LiSrBi (P4/nmm)

LiSrBi was derived from LiSrP (P4/nmm) by replacing P by Bi.

How was it computed?
r2SCAN: meta-GGA DFT (VASP), gave the structure
HSE06: hybrid DFT (VASP), at the r2SCAN geometry
PBEsol: plane-wave DFT (VASP), relaxed for itself

Computing times, on virtual CPUs of a shared Intel Xeon server
Method | k-points | One run
r2SCAN (VASP) | 6×6×4 | 3.3 min on 1 CPU
PBEsol (VASP) | 6×6×4 | 80 s on 1 CPU
SCAN (VASP) | 6×6×4 | 5.6 min on 1 CPU
HSE06 (VASP) | 3×3×2 | 3.4 min on 1 CPU
DD-r2SCANH (VASP) | 3×3×2 | 6.5 min on 1 CPU
One run is the wall time to compute the 6-atom cell from scratch, at fixed geometry with those k-points, plus any analysis of its bands, orbitals and charges, which differs between methods. One run of DD-r2SCANH (VASP) leaves out the run for its permittivity.

Spin-orbit coupling is left out of the properties listed below, though the crystal holds Bi. For the thermal conductivity, force constants were fitted to randomly displaced supercells, with k-meshes of their own, for the phonons' Boltzmann equation with three-phonon, four-phonon and isotope scattering. The crystal is perfect, ordered and at its 0 K volume, and conduction and scattering by electrons are left out. With r2SCAN or PBEsol, half of about 90 measured crystals came within a fifth and nine in ten within a factor of 2, not counting the softest and most anharmonic, for which no value is given. Where no program gave Born charges under r2SCAN, PBEsol's were used, which in eleven tests changed a value by up to 4%. A learned potential lacks long-range dipole forces, and is typically 10 to 25% from DFT.

Where are the atoms?
The crystal is tetragonal, P4/nmm (No. 129, origin choice 1), with a = 4.834 Å, c = 7.536 Å. Its sites are Li 2a (0, 0, 0); Bi 2c (0, 1/2, 0.223); Sr 2c (1/2, 0, 0.320).

What does the calculation predict?
Band gap (eV): r2SCAN gives 1.02, HSE06 gives 1.22, PBEsol gives 0.59
Formation energy (eV/atom): r2SCAN gives −1.006, PBEsol gives −0.861
Volume per atom (Å³): r2SCAN gives 29.35, PBEsol gives 28.49
Mean lattice thermal conductivity at 300 K (W/(m K)): r2SCAN gives 3.61

In r2SCAN the gap is nearly direct; the valence edge is mainly Bi p; the conduction edge is mainly Sr d.

What is known of its stability?
At 0 K, PBEsol finds no imaginary vibration at the zone centre.